Computed properties of Lu3NbO7 (Cmmm)

Lu3NbO7 was modelled from La3NbO7 (Cmmm; itself made from La3TaO7 by substitution) by replacing La by Y, then replacing Y by Lu.

Method
r2SCAN: meta-GGA DFT (VASP), gave the structure
HSE06@PBE: hybrid DFT (GPAW), at the r2SCAN geometry
PBE: plane-wave DFT (VASP), relaxed for itself
MACE-MPA-0+D3(BJ): machine-learned potential, relaxed for itself

Computing times, on virtual CPUs of a shared server
Method | k-points | One run
r2SCAN (VASP) | 4×4×7 | not given
r2SCAN (GPAW) | 4×4×7 | 46 min on 8 CPUs
PBE (VASP) | 4×4×7 | not given
MS2 (VASP) | 4×4×7 | not given
HSE06@PBE (GPAW) | 3×3×4 | 7.9 min on 8 CPUs
MACE-MPA-0+D3(BJ) | n/a | under 1 s on 1 CPU
One run is the wall time to compute the 11-atom cell from scratch, at fixed geometry with those k-points, plus any analysis of its bands, orbitals and charges, which differs between methods.

A machine-learned potential finds that this structure, once disturbed, distorts and gains at least 79 meV per atom.

Structure
The crystal is orthorhombic, Cmmm (No. 65), with a = 7.274 Å, b = 10.402 Å, c = 3.768 Å. Its sites are O 2c (0, 1/2, 1/2), 8p (0.297, 0.1284, 0), 4j (0, 0.1339, 1/2); Nb 2b (0, 1/2, 0); Lu 2a (0, 0, 0), 4f (1/4, 1/4, 1/2). Nb has 6 O at 1.88 to 1.99 Å.

Properties
Property | Method and value
Band gap (eV) | r2SCAN gives 2.95, HSE06@PBE gives 4.72, PBE gives 2.56
Formation energy (eV/atom) | r2SCAN gives −3.570, PBE gives −3.236, MACE-MPA-0+D3(BJ) gives −3.510
Volume per atom (Å³) | r2SCAN gives 12.96, PBE gives 13.26, MACE-MPA-0+D3(BJ) gives 12.85
Bulk modulus (GPa) | MACE-MPA-0+D3(BJ) gives 173
Harmonic-mean hole mass (m_e) | r2SCAN gives 1.54

In r2SCAN the gap is indirect; the valence edge is mainly O p; the conduction edge is mainly Nb d.

Stability
At 0 K, MACE-MPA-0+D3(BJ) finds it unstable, with imaginary vibration at the zone centre (down to 190i cm⁻¹).